Magnetic moments of EuHgCl4 (I41/a)

The starting structure is that of SrZnCl4 (I41/a), with Sr replaced by Eu, and Zn replaced by Hg.

VASP relaxed the atoms and the lattice in PBE+U, with PBE PAW potentials (Cl, Eu, Hg), a 520 eV cutoff, Gaussian smearing of 0.05 eV, U = 6 eV on Eu f and 4×4×4 k-points along the computed cell's own vectors. The spins are collinear and spin–orbit coupling is left out, so no moment has an orbital part. An atom's moment is the part within a sphere round it, so the atoms' moments needn't add up to the cell's. In a test, a search of spin orders like the one below ended with antiparallel spins for three in four known antiferromagnets, and with parallel ones for seven in eight ferromagnets.

Computing times, on virtual CPUs of a shared Intel Xeon server
Method | k-points | Work | Runs | Total CPU time
PBE+U (VASP) | 4×4×4 | 1 cell of 12 atoms, relaxed | 6 | 20 h
A total includes any relaxation, mostly from another method's geometry, and further runs for band edges, spin states, other properties or references, whose cells and meshes can differ.

The PBE+U formation energy is against the pure elements, each relaxed by the same method. It includes the fitted corrections of Wang et al. (2021) that the Materials Project uses: −0.614 eV for each Cl. In a test on known compounds, such values lay typically 0.05 eV per atom from measured enthalpies, and over 0.18 in one case of ten. It doesn't show whether the crystal is stable against other compounds.

The crystal is tetragonal, I41/a (No. 88, origin choice 1), with a = 6.866 Å, c = 14.550 Å. These and the sites are of the conventional cell, and the computed one has 12 atoms.

Element | Site | Position | Spin moment in PBE+U (μB)
Cl | 16f | 0.2247, 0.1747, 0.1639 | −0.01
Eu | 4a | 0, 0, 0 | 6.73
Hg | 4b | 0, 0, 1/2 | 0.00

Property | Method and value
Net spin moment of the 12-atom cell | PBE+U gives 14.00 μB
Formation energy | PBE+U gives −1.932 eV/atom
Volume | PBE+U gives 28.58 Å³ per atom

In PBE+U the state given has parallel spins, and a gap at the computed k-points. Its spins started with sizes of 7 μB on Eu. The crystal was first relaxed from a start with parallel spins, and two other patterns of signs were then tried at that geometry. The first state is the one given. The nearest other had antiparallel spins that cancel, and lay within 1 meV per atom of Eu of it, above or below. So small a difference leaves the true order open. The relaxation kept the symmetry of the atoms and their starting spins. Any distortions of under 0.02 Å were then averaged out.